Computed properties of Zr2Nb2CrC5 (R-3m)

This crystal was derived from Zr2Nb2WC5 (R-3m; itself made from Nb4WC5 by substitution) by replacing W by Cr.

Quantum ESPRESSO relaxed the cell in PBE, with GBRV 1.5 ultrasoft PBE pseudopotentials, cutoffs of 50 Ry for the orbitals and 400 Ry for the density, and Gaussian smearing of 0.1 eV. A copy was also relaxed with the machine-learned potential PET-OMat-S.

Computing times, on virtual CPUs of a shared server
Method | k-points | One run
PBE (Quantum ESPRESSO) | 11×11×11 | 3.7 min on 16 CPUs
r2SCAN (VASP) | 11×11×11 | not given
PET-OMat-S | n/a | under 1 s on 1 CPU
One run is the wall time to compute the 10-atom cell from scratch, at fixed geometry with those k-points, plus any analysis of its bands, orbitals and charges, which differs between methods.

The properties listed below are for a state without spin. A further run found that under PBEsol, which tends to favour moments less than PBE does, a magnetic state lies lower, so the missing moment very likely comes from the set-up. The formation energy's elemental references include diamond-cubic C. The density of states is a broadened average over interpolated bands, and can be 20% or more from the value at the Fermi level itself.

Trigonal, R-3m (No. 166, hexagonal axes), with a = 3.209 Å, c = 38.179 Å
C 6c (0, 0, 0.4063), 3a (0, 0, 0), 6c (0, 0, 0.1944)
Zr 6c (0, 0, 0.2972)
Nb 6c (0, 0, 0.1071)
Cr 3b (0, 0, 1/2)

Property | PBE | PET-OMat-S
Formation energy (eV/atom) | −0.545 | −0.520
Volume per atom (Å³) | 11.35 | 11.49
Bulk modulus (GPa) | n/a | 245
Density of states at E_F (states/eV per atom) | 0.60 | n/a

It has no band gap in PBE, and the states at the Fermi level are mainly Cr d.

At 0 K, PET-OMat-S finds no imaginary vibration in a supercell of 40 atoms.